Relaxed structures: Li6F5Cl

In Li6F5Cl, one F atom in 10 (site 2 of 3) was replaced by O or S. All runs used one cell of 24 atoms, in which the atoms and the lattice relaxed.

Li6F5Cl (P2/m), relaxed in PBE (VASP):
{"group": "P2/m", "cell": {"a": 5.699, "b": 2.982, "c": 7.314, "beta": 94.76}, "sites": [["Cl", "1b", 0, 0.5, 0], ["F", "1d", 0.5, 0, 0], ["F", "2m", 0.1924, 0, 0.6333], ["F", "2n", 0.3747, 0.5, 0.3232], ["Li", "1f", 0, 0.5, 0.5], ["Li", "1g", 0.5, 0, 0.5], ["Li", "2m", 0.2623, 0, 0.1657], ["Li", "2n", 0.327, 0.5, 0.8023]]}

O substituting for F (site 2 of 3) in Li6F5Cl (P2/m), 1 in 10, spin-polarized, relaxed in PBE (VASP):
{"group": "C2/m", "cell": {"a": 10.932, "b": 5.962, "c": 8.973, "beta": 124.2}, "sites": [["Cl", "4e", 0.25, 0.25, 0], ["F", "2b", 0, 0.5, 0], ["F", "4i", 0.0248, 0.5, 0.3594], ["F", "4i", 0.0255, 0, 0.3603], ["F", "8j", 0.2386, 0.2527, 0.3324], ["Li", "4h", 0, 0.2494, 0.5], ["Li", "4i", 0.2102, 0.5, 0.1735], ["Li", "4i", 0.216, 0, 0.184], ["Li", "4i", 0.2493, 0.5, 0.4971], ["Li", "8j", 0.0159, 0.2437, 0.1909], ["O", "2a", 0, 0, 0]]}

S substituting for F (site 2 of 3) in Li6F5Cl (P2/m), 1 in 10, spin-polarized, relaxed in PBE (VASP) (doubtful):
24
Lattice="0 -6.2755 0 5.2211 -3.1377 0.0746 0.1186 3.1377 7.9479" pbc="T T T"
F 2.708 -3.133 0.703
Li 3.364 -4.647 1.637
Li 1.036 -3.133 1.573
Li 3.364 -1.618 1.637
Li 0.918 0.005 1.83
F 1.762 -4.727 2.833
F 1.762 -1.539 2.833
F 4.403 -6.271 2.873
F 4.442 -3.133 2.926
Li 2.716 -3.133 3.936
Li 5.221 -7.698 3.985
Li 5.221 -4.843 3.985
Li 2.723 -6.271 4.051
F 1.039 -3.133 4.999
F 3.544 -4.695 5.159
F 3.544 -1.571 5.159
F 1.068 0.005 5.256
Li 1.781 -4.546 6.082
Li 1.781 -1.72 6.082
Li 4.472 -3.133 6.169
Li 3.912 0.005 7.152
S 2.738 -3.133 7.898
Cl 0.172 -1.55 7.911
Cl 0.172 1.56 7.911
